Relaxed structures: Hf3ZrS5Te3

In Hf3ZrS5Te3, every Zr atom was replaced by Mo, Sn or Ta. Each began in the structure of Hf3ZrS5Te3, and the atoms and the lattice relaxed within its symmetry.

Hf3ZrS5Te3 (P3m1), relaxed in rev-vdW-DF2 (VASP):
{"group": "P3m1", "cell": {"a": 3.726, "c": 24.881}, "sites": [["Hf", "1a", 0, 0, 0.2662], ["Hf", "1a", 0, 0, 0.494], ["Hf", "1a", 0, 0, 0.7532], ["S", "1b", "1/3", "2/3", 0.0653], ["S", "1b", "1/3", "2/3", 0.3193], ["S", "1b", "1/3", "2/3", 0.5506], ["S", "1b", "1/3", "2/3", 0.8067], ["S", "1c", "2/3", "1/3", 0.4376], ["Te", "1c", "2/3", "1/3", 0.1888], ["Te", "1c", "2/3", "1/3", 0.6759], ["Te", "1c", "2/3", "1/3", 0.9318], ["Zr", "1a", 0, 0, 0.0106]]}

Hf3ZrS5Te3 (P3m1), relaxed in r2SCAN+rVV10 (VASP):
{"group": "P3m1", "cell": {"a": 3.748, "c": 25.08}, "sites": [["Hf", "1a", 0, 0, 0.2665], ["Hf", "1a", 0, 0, 0.4936], ["Hf", "1a", 0, 0, 0.7529], ["S", "1b", "1/3", "2/3", 0.0641], ["S", "1b", "1/3", "2/3", 0.3185], ["S", "1b", "1/3", "2/3", 0.5487], ["S", "1b", "1/3", "2/3", 0.8051], ["S", "1c", "2/3", "1/3", 0.4386], ["Te", "1c", "2/3", "1/3", 0.1909], ["Te", "1c", "2/3", "1/3", 0.6773], ["Te", "1c", "2/3", "1/3", 0.9333], ["Zr", "1a", 0, 0, 0.0106]]}

Hf3ZrS5Te3 (P3m1), relaxed in optB88-vdW (SIESTA):
{"group": "P3m1", "cell": {"a": 3.767, "c": 25.072}, "sites": [["Hf", "1a", 0, 0, 0.2671], ["Hf", "1a", 0, 0, 0.4934], ["Hf", "1a", 0, 0, 0.7526], ["S", "1b", "1/3", "2/3", 0.0649], ["S", "1b", "1/3", "2/3", 0.3196], ["S", "1b", "1/3", "2/3", 0.5494], ["S", "1b", "1/3", "2/3", 0.8054], ["S", "1c", "2/3", "1/3", 0.4376], ["Te", "1c", "2/3", "1/3", 0.1903], ["Te", "1c", "2/3", "1/3", 0.6759], ["Te", "1c", "2/3", "1/3", 0.9327], ["Zr", "1a", 0, 0, 0.0111]]}

Hf3MoS5Te3 (P3m1), unstable to distortion according to a learned potential, relaxed in optB88-vdW (SIESTA):
{"group": "P3m1", "cell": {"a": 3.682, "c": 25.023}, "sites": [["Hf", "1a", 0, 0, 0.2629], ["Hf", "1a", 0, 0, 0.4925], ["Hf", "1a", 0, 0, 0.7551], ["Mo", "1a", 0, 0, 0.0138], ["S", "1b", "1/3", "2/3", 0.0634], ["S", "1b", "1/3", "2/3", 0.3173], ["S", "1b", "1/3", "2/3", 0.5501], ["S", "1b", "1/3", "2/3", 0.8101], ["S", "1c", "2/3", "1/3", 0.435], ["Te", "1c", "2/3", "1/3", 0.1843], ["Te", "1c", "2/3", "1/3", 0.6768], ["Te", "1c", "2/3", "1/3", 0.9387]]}

Hf3SnS5Te3 (P3m1), relaxed in r2SCAN+rVV10 (VASP):
{"group": "P3m1", "cell": {"a": 3.764, "c": 25.151}, "sites": [["Hf", "1a", 0, 0, 0.2676], ["Hf", "1a", 0, 0, 0.4935], ["Hf", "1a", 0, 0, 0.7513], ["S", "1b", "1/3", "2/3", 0.0666], ["S", "1b", "1/3", "2/3", 0.3191], ["S", "1b", "1/3", "2/3", 0.5482], ["S", "1b", "1/3", "2/3", 0.8031], ["S", "1c", "2/3", "1/3", 0.439], ["Sn", "1a", 0, 0, 0.0092], ["Te", "1c", "2/3", "1/3", 0.1924], ["Te", "1c", "2/3", "1/3", 0.6763], ["Te", "1c", "2/3", "1/3", 0.9338]]}

Hf3SnS5Te3 (P3m1), relaxed in optB88-vdW (SIESTA):
{"group": "P3m1", "cell": {"a": 3.79, "c": 25.238}, "sites": [["Hf", "1a", 0, 0, 0.2689], ["Hf", "1a", 0, 0, 0.4927], ["Hf", "1a", 0, 0, 0.7495], ["S", "1b", "1/3", "2/3", 0.0716], ["S", "1b", "1/3", "2/3", 0.3206], ["S", "1b", "1/3", "2/3", 0.5479], ["S", "1b", "1/3", "2/3", 0.8015], ["S", "1c", "2/3", "1/3", 0.4378], ["Sn", "1a", 0, 0, 0.012], ["Te", "1c", "2/3", "1/3", 0.1929], ["Te", "1c", "2/3", "1/3", 0.6737], ["Te", "1c", "2/3", "1/3", 0.9309]]}

Hf3TaS5Te3 (P3m1), relaxed in r2SCAN+rVV10 (VASP):
{"group": "P3m1", "cell": {"a": 3.681, "c": 25.103}, "sites": [["Hf", "1a", 0, 0, 0.2643], ["Hf", "1a", 0, 0, 0.4934], ["Hf", "1a", 0, 0, 0.7545], ["S", "1b", "1/3", "2/3", 0.0628], ["S", "1b", "1/3", "2/3", 0.3176], ["S", "1b", "1/3", "2/3", 0.5498], ["S", "1b", "1/3", "2/3", 0.8083], ["S", "1c", "2/3", "1/3", 0.4372], ["Ta", "1a", 0, 0, 0.01], ["Te", "1c", "2/3", "1/3", 0.1877], ["Te", "1c", "2/3", "1/3", 0.6781], ["Te", "1c", "2/3", "1/3", 0.9362]]}

Hf3TaS5Te3 (P3m1), relaxed in optB88-vdW (SIESTA):
{"group": "P3m1", "cell": {"a": 3.703, "c": 25.073}, "sites": [["Hf", "1a", 0, 0, 0.2648], ["Hf", "1a", 0, 0, 0.4933], ["Hf", "1a", 0, 0, 0.7546], ["S", "1b", "1/3", "2/3", 0.0633], ["S", "1b", "1/3", "2/3", 0.3186], ["S", "1b", "1/3", "2/3", 0.5505], ["S", "1b", "1/3", "2/3", 0.809], ["S", "1c", "2/3", "1/3", 0.4364], ["Ta", "1a", 0, 0, 0.0106], ["Te", "1c", "2/3", "1/3", 0.1868], ["Te", "1c", "2/3", "1/3", 0.6768], ["Te", "1c", "2/3", "1/3", 0.9351]]}
